Monoclinic HoFe8Pb3 from first principles

The starting structure is that of GdNi8Si3 (C2/c), with Gd replaced by Ho, Ni replaced by Fe, and Si replaced by Pb.

Method
VASP relaxed the atoms and the lattice in PBE, with PBE PAW potentials (Fe_pv, Ho_3, Pb_d), a 520 eV cutoff, Gaussian smearing of 0.1 eV and 5×5×4 k-points along the computed cell's own vectors. The spins are collinear and spin–orbit coupling is left out, so no moment has an orbital part. An atom's moment is the part within a sphere round it, so the atoms' moments needn't add up to the cell's. In a test, such moments on V to Ni lay typically 0.2 to 0.4 μB from measured ordered moments.

Computing times, on virtual CPUs of a shared Intel Xeon server
Method | k-points | Work | Runs | Total CPU time
PBE (VASP) | 5×5×4 | 1 cell of 24 atoms, relaxed | 2 | 6.9 h
A total includes any relaxation, mostly from another method's geometry, and further runs for band edges, spin states, other properties or references, whose cells and meshes can differ.

The 4f electrons of Ho are frozen in the core, as in Ho³⁺, so no computed moment includes theirs. By Hund's rules the free ion has 10 μB, from spin and orbit together, and a crystal's field can lower that. The PBE formation energy is against the pure elements, each relaxed by the same method, and has no fitted corrections. In a test on known compounds, such values lay typically 0.05 eV per atom from measured enthalpies, and over 0.18 in one case of ten.

Structure
The crystal is monoclinic, C2/c (No. 15), with a = 6.958 Å, b = 15.918 Å, c = 7.936 Å, β = 114.5°. These and the sites are of the conventional cell, and the computed one has 24 atoms.

Element | Site | Position | Spin moment in PBE, without the 4f electrons of Ho (μB)
Fe | 8f | 0.1472, 0.0876, 0.4167 | 2.41
Fe | 8f | 0.1947, 0.0357, 0.1257 | 2.38
Fe | 8f | 0.0032, 0.6551, 0.0799 | 2.16
Fe | 4e | 0, 0.3607, 1/4 | 2.74
Fe | 4d | 1/4, 3/4, 0 | 2.46
Ho | 4e | 0, 0.1046, 3/4 | −0.32
Pb | 8f | 0.1641, 0.2110, 0.1400 | −0.08
Pb | 4b | 0, 1/2, 0 | −0.10

Results
Net spin moment of the 24-atom cell, without the 4f electrons of Ho: PBE gives 36.42 μB
Formation energy: PBE gives 0.307 eV/atom
Volume: PBE gives 16.66 Å³ per atom

In PBE the state given has parallel spins, and no gap or one of under 0.1 eV. Its spins started with sizes of 3 μB on Fe. The crystal was relaxed from a start with parallel spins. No other order was tried, so the true one is left open. The relaxation kept the symmetry of the atoms and their starting spins. Any distortions of under 0.02 Å were then averaged out.

As the formation energy is positive, the crystal is unstable against its elements in this method.